Relaxed structures: Cs2PbSbH

In Cs2PbSbH, one Sb atom in 8 was replaced by As or Sn. All runs used one cell of 40 atoms, in which the atoms and the lattice relaxed.

Cs2PbSbH (P21/m), relaxed in HSE06:
{"group": "P2_1/m", "cell": {"a": 7.644, "b": 4.67, "c": 11.595, "beta": 101.58}, "sites": [["Cs", "2e", 0.1945, 0.75, 0.4032], ["Cs", "2e", 0.2894, 0.25, 0.0593], ["H", "2e", 0.4386, 0.75, 0.2077], ["Pb", "2e", 0.3343, 0.25, 0.6837], ["Sb", "2e", 0.1687, 0.75, 0.7853]]}

Cs2PbSbH (P21/m), relaxed in PBEsol:
{"group": "P2_1/m", "cell": {"a": 7.484, "b": 4.638, "c": 11.245, "beta": 100.84}, "sites": [["Cs", "2e", 0.1915, 0.75, 0.4037], ["Cs", "2e", 0.2904, 0.25, 0.0604], ["H", "2e", 0.4335, 0.75, 0.2053], ["Pb", "2e", 0.3376, 0.25, 0.6811], ["Sb", "2e", 0.1668, 0.75, 0.7859]]}

Cs2PbSbH (P21/m), relaxed in r2SCAN+rVV10:
{"group": "P2_1/m", "cell": {"a": 7.515, "b": 4.659, "c": 11.231, "beta": 99.44}, "sites": [["Cs", "2e", 0.1914, 0.75, 0.4049], ["Cs", "2e", 0.2925, 0.25, 0.0607], ["H", "2e", 0.4418, 0.75, 0.2039], ["Pb", "2e", 0.3375, 0.25, 0.6813], ["Sb", "2e", 0.162, 0.75, 0.785]]}

As substituting for Sb in Cs2PbSbH (P21/m), 1 in 8, relaxed in HSE06:
40
Lattice="-7.6228 9.2706 0.0267 -7.6228 -9.2706 0.0267 5.311 0 11.336" pbc="T T T"
Cs -5.566 1.198 0.646
Cs -5.566 5.755 0.646
Cs -5.533 -3.447 0.667
Cs -13.156 1.129 0.693
H -4.748 -5.794 2.348
Sb -1.777 -3.455 2.432
H -12.406 -1.182 2.423
H -4.783 -1.136 2.396
Sb -1.788 1.159 2.435
H -4.777 3.476 2.396
Sb -9.411 -3.477 2.462
Sb -9.399 1.137 2.459
Pb -3.261 -5.794 3.581
Pb -10.91 -1.173 3.641
Pb -3.287 -1.144 3.614
Pb -3.279 3.476 3.607
Cs -7.032 -5.794 4.475
Cs -7.08 -1.194 4.65
Cs 0.543 -1.123 4.623
Cs -7.071 3.476 4.602
Cs -2.902 -3.471 6.802
Cs -10.525 1.154 6.829
Cs -2.823 1.24 6.837
Cs -2.823 5.713 6.837
Pb -6.729 -3.673 7.829
Pb -6.634 1.143 7.78
Pb 0.894 1.355 7.802
Pb -6.634 5.81 7.78
Sb -8.146 -1.203 8.908
Sb -0.523 -1.114 8.882
Sb -8.143 3.476 8.931
H -5.199 -3.56 9.007
H -5.155 1.151 9.023
H 2.424 1.242 8.981
As -0.496 3.476 9.019
H -5.155 5.802 9.023
Cs 3.245 -1.122 10.644
Cs -4.376 -5.794 10.713
Cs -4.378 -1.195 10.671
Cs -4.329 3.476 10.696

As substituting for Sb in Cs2PbSbH (P21/m), 1 in 8, relaxed in PBEsol:
40
Lattice="-7.4583 9.2016 -0.0291 -7.4583 -9.2016 -0.0291 5.2788 0 11.0712" pbc="T T T"
Cs -5.405 -3.419 0.623
Cs -12.864 1.119 0.594
Cs -5.439 1.187 0.599
Cs -5.439 5.714 0.599
H -4.656 -5.751 2.217
Sb -9.173 -3.452 2.317
Sb -1.702 -3.423 2.345
H -12.162 -1.178 2.253
H -4.704 -1.122 2.282
Sb -9.16 1.123 2.316
Sb -1.715 1.152 2.346
H -4.693 3.451 2.264
Pb -3.191 -5.751 3.484
Pb -10.678 -1.169 3.496
Pb -3.22 -1.131 3.526
Pb -3.217 3.451 3.51
Cs -6.873 -5.751 4.316
Cs -6.912 3.451 4.435
Cs -6.917 -1.191 4.486
Cs 0.541 -1.109 4.515
Cs -2.768 -3.446 6.59
Cs -10.226 1.146 6.561
Cs -2.69 1.239 6.625
Cs -2.69 5.662 6.625
Pb -6.499 -3.645 7.545
Pb -6.403 1.14 7.496
Pb -6.403 5.762 7.496
Pb 0.959 1.345 7.574
Sb -7.919 -1.192 8.615
Sb -0.46 -1.108 8.644
Sb -7.922 3.451 8.645
H -4.989 -3.524 8.755
H -4.944 1.145 8.772
H 2.47 1.223 8.784
As -0.441 3.451 8.789
H -4.944 5.756 8.772
Cs -4.206 -1.187 10.339
Cs -4.21 -5.751 10.379
Cs 3.252 -1.113 10.368
Cs -4.144 3.451 10.364

As substituting for Sb in Cs2PbSbH (P21/m), 1 in 8, relaxed in r2SCAN:
40
Lattice="-7.594 9.315 -0.0549 -7.594 -9.315 -0.0549 5.4123 0 11.302" pbc="T T T"
Cs -5.49 -3.465 0.608
Cs -13.084 1.136 0.553
Cs -5.525 1.207 0.58
Cs -5.525 5.779 0.58
H -12.307 -1.194 2.244
H -4.676 -5.822 2.25
H -4.714 -1.135 2.299
Sb -9.308 1.141 2.345
H -4.707 3.493 2.288
Sb -9.319 -3.496 2.351
Sb -1.714 -3.47 2.4
Sb -1.725 1.167 2.406
Pb -3.222 -5.822 3.526
Pb -10.843 -1.182 3.505
Pb -3.248 3.493 3.549
Pb -3.249 -1.146 3.56
Cs -6.971 -5.822 4.388
Cs -7.012 -1.202 4.547
Cs -7.009 3.493 4.505
Cs 0.582 -1.127 4.602
Cs -10.404 1.157 6.65
Cs -2.81 -3.486 6.705
Cs -2.73 1.257 6.739
Cs -2.73 5.73 6.739
Pb -6.512 1.148 7.64
Pb -6.512 5.838 7.64
Pb -6.606 -3.687 7.684
Pb 0.987 1.358 7.739
Sb -8.051 -1.209 8.74
Sb -0.457 -1.12 8.795
Sb -8.048 3.493 8.764
H -5.118 -3.575 8.918
H -5.073 1.155 8.932
As -0.433 3.493 8.92
H -5.073 5.831 8.932
H 2.476 1.246 8.973
Cs -4.259 -1.204 10.535
Cs -4.179 3.493 10.548
Cs -4.251 -5.822 10.575
Cs 3.335 -1.125 10.59

As substituting for Sb in Cs2PbSbH (P21/m), 1 in 8, relaxed in r2SCAN+rVV10:
40
Lattice="-7.4948 9.2478 -0.1514 -7.4948 -9.2478 -0.1514 5.4861 0 11.1653" pbc="T T T"
Cs -12.881 1.133 0.38
Cs -5.386 -3.445 0.531
Cs -5.425 1.202 0.498
Cs -5.425 5.734 0.498
H -12.079 -1.191 2.008
H -4.553 -5.78 2.125
H -4.578 3.468 2.145
Sb -9.116 -3.473 2.188
H -4.585 -1.12 2.159
Sb -9.111 1.132 2.182
Sb -1.616 -3.444 2.334
Sb -1.621 1.161 2.34
Pb -10.66 -1.178 3.313
Pb -3.139 -5.78 3.436
Pb -3.165 -1.134 3.465
Pb -3.168 3.468 3.451
Cs -6.832 -5.78 4.245
Cs -6.868 3.468 4.343
Cs -6.864 -1.194 4.378
Cs 0.63 -1.118 4.529
Cs -10.181 1.144 6.387
Cs -2.686 -3.456 6.538
Cs -2.605 1.252 6.57
Cs -2.605 5.683 6.57
Pb -6.414 -3.651 7.447
Pb -6.322 1.139 7.406
Pb -6.322 5.796 7.406
Pb 1.081 1.339 7.598
Sb -7.88 -1.198 8.479
Sb -7.878 3.468 8.496
Sb -0.385 -1.114 8.63
H -4.984 -3.544 8.739
H -4.936 1.148 8.748
As -0.369 3.468 8.729
H -4.936 5.787 8.748
H 2.511 1.232 8.89
Cs -4.062 -5.78 10.319
Cs -4.088 -1.196 10.286
Cs -3.973 3.468 10.284
Cs 3.407 -1.116 10.438

Sn substituting for Sb in Cs2PbSbH (P21/m), 1 in 8, spin-polarized, relaxed in HSE06:
40
Lattice="-7.6542 9.3792 0.0446 -7.6542 -9.3792 0.0446 5.3066 0 11.3241" pbc="T T T"
Cs -5.566 -3.506 0.703
Cs -5.584 1.142 0.726
Cs -13.22 1.161 0.747
Cs -5.584 5.893 0.726
H -4.766 -5.862 2.361
Sb -1.792 -3.51 2.447
H -12.439 -1.173 2.436
H -4.785 -1.172 2.392
Sb -1.8 1.171 2.441
H -4.786 3.517 2.384
Sb -9.454 -3.516 2.486
Sb -9.446 1.165 2.491
Pb -3.283 -5.862 3.596
Pb -3.286 -1.172 3.608
Pb -3.286 3.517 3.606
Pb -10.94 -1.173 3.652
Cs -7.076 -5.862 4.582
Cs -7.099 -1.181 4.64
Cs 0.555 -1.164 4.595
Cs -7.103 3.517 4.62
Cs -2.892 -3.521 6.783
Cs -2.919 1.116 6.796
Cs -10.546 1.177 6.827
Cs -2.919 5.918 6.796
Pb -6.704 -3.507 7.819
Pb -6.722 1.177 7.805
Pb 0.95 1.162 7.774
Pb -6.722 5.858 7.805
Sb -0.54 -1.178 8.926
Sn -0.626 3.517 8.9
H -5.231 -3.557 9.038
Sb -8.194 -1.166 8.971
H -5.227 1.176 9.022
H 2.424 1.212 8.994
Sb -8.209 3.517 8.968
H -5.227 5.859 9.022
Cs 3.225 -1.171 10.641
Cs -4.284 -5.862 10.723
Cs -4.429 -1.173 10.686
Cs -4.502 3.517 10.725

Sn substituting for Sb in Cs2PbSbH (P21/m), 1 in 8, spin-polarized, relaxed in PBEsol:
40
Lattice="-7.4918 9.3072 -0.0046 -7.4918 -9.3072 -0.0046 5.2656 0 11.0493" pbc="T T T"
Cs -5.448 -3.479 0.665
Cs -5.472 1.135 0.689
Cs -12.94 1.152 0.66
Cs -5.472 5.846 0.689
H -4.686 -5.817 2.241
Sb -9.225 -3.489 2.342
H -12.203 -1.167 2.277
H -4.711 -1.159 2.281
Sb -1.733 1.162 2.347
H -4.707 3.49 2.264
Sb -1.727 -3.481 2.362
Sb -9.219 1.154 2.357
Pb -3.221 -5.817 3.507
Pb -10.713 -1.168 3.513
Pb -3.221 -1.158 3.518
Pb -3.22 3.49 3.51
Cs -6.923 -5.817 4.419
Cs -6.942 -1.177 4.48
Cs 0.55 -1.15 4.484
Cs -6.943 3.49 4.454
Cs -2.765 -3.491 6.574
Cs -2.785 1.121 6.589
Cs -10.256 1.164 6.57
Cs -2.785 5.859 6.589
Pb -6.498 1.168 7.521
Pb -6.498 5.813 7.521
Pb -6.495 -3.493 7.551
Pb 0.997 1.166 7.555
Sb -7.974 -1.157 8.688
Sb -0.482 -1.17 8.692
Sb -7.987 3.49 8.681
Sn -0.573 3.49 8.68
H -5.001 -3.517 8.758
H -5.018 1.167 8.765
H 2.491 1.191 8.762
H -5.018 5.813 8.765
Cs -4.148 -5.817 10.381
Cs -4.265 -1.164 10.351
Cs 3.226 -1.163 10.356
Cs -4.35 3.49 10.397

Sn substituting for Sb in Cs2PbSbH (P21/m), 1 in 8, spin-polarized, relaxed in r2SCAN:
40
Lattice="-7.6276 9.4253 -0.0285 -7.6276 -9.4253 -0.0285 5.3961 0 11.2836" pbc="T T T"
Cs -13.165 1.165 0.623
Cs -5.537 -3.521 0.651
Cs -5.553 1.151 0.669
Cs -5.553 5.918 0.669
H -4.698 -5.891 2.26
H -12.35 -1.181 2.27
H -4.723 -1.175 2.299
H -4.721 3.534 2.286
Sb -9.372 -3.533 2.386
Sb -1.738 -3.527 2.421
Sb -9.365 1.17 2.392
Sb -1.744 1.177 2.415
Pb -3.253 -5.891 3.544
Pb -10.883 -1.18 3.529
Pb -3.256 -1.177 3.558
Pb -3.256 3.534 3.553
Cs -7.017 -5.891 4.492
Cs -7.039 -1.186 4.545
Cs -7.042 3.534 4.525
Cs 0.589 -1.171 4.573
Cs -2.807 -3.539 6.69
Cs -2.826 1.132 6.704
Cs -10.434 1.183 6.661
Cs -2.826 5.937 6.704
Pb -6.594 -3.525 7.684
Pb -6.606 1.183 7.668
Pb 1.033 1.169 7.712
Pb -6.606 5.886 7.668
Sb -8.105 -1.17 8.811
Sb -0.478 -1.186 8.839
Sb -8.116 3.534 8.806
Sn -0.561 3.534 8.825
H -5.153 -3.573 8.944
H -5.143 1.181 8.928
H -5.143 5.888 8.928
H 2.475 1.216 8.973
Cs -4.188 -5.891 10.589
Cs -4.318 -1.18 10.551
Cs 3.309 -1.177 10.58
Cs -4.419 3.534 10.603

Sn substituting for Sb in Cs2PbSbH (P21/m), 1 in 8, spin-polarized, relaxed in r2SCAN+rVV10:
40
Lattice="-7.5278 9.3565 -0.1077 -7.5278 -9.3565 -0.1077 5.4433 0 11.1444" pbc="T T T"
Cs -12.976 1.157 0.482
Cs -5.448 -3.496 0.589
Cs -5.457 1.146 0.601
Cs -5.457 5.872 0.601
H -4.582 -5.848 2.138
H -12.135 -1.173 2.067
Sb -9.183 -3.507 2.249
H -4.608 -1.166 2.175
H -4.605 3.509 2.162
Sb -9.178 1.162 2.252
Sb -1.651 -3.501 2.359
Sb -1.656 1.168 2.357
Pb -10.71 -1.17 3.365
Pb -3.179 -5.848 3.461
Pb -3.182 -1.169 3.473
Pb -3.182 3.509 3.47
Cs -6.881 -5.848 4.352
Cs -6.902 -1.176 4.396
Cs -6.905 3.509 4.378
Cs 0.626 -1.163 4.504
Cs -10.224 1.175 6.433
Cs -2.696 -3.514 6.541
Cs -2.712 1.126 6.55
Cs -2.712 5.891 6.55
Pb -6.423 -3.498 7.472
Pb -6.429 1.172 7.452
Pb -6.429 5.845 7.452
Pb 1.105 1.159 7.579
Sb -7.947 -1.159 8.574
Sb -7.948 3.509 8.568
Sb -0.419 -1.18 8.681
H -5.005 1.17 8.749
Sn -0.504 3.509 8.668
H -5.005 5.847 8.749
H -5.028 -3.548 8.775
H 2.5 1.209 8.882
Cs -4.164 -1.171 10.318
Cs -4.042 -5.848 10.357
Cs 3.364 -1.168 10.426
Cs -4.278 3.509 10.373
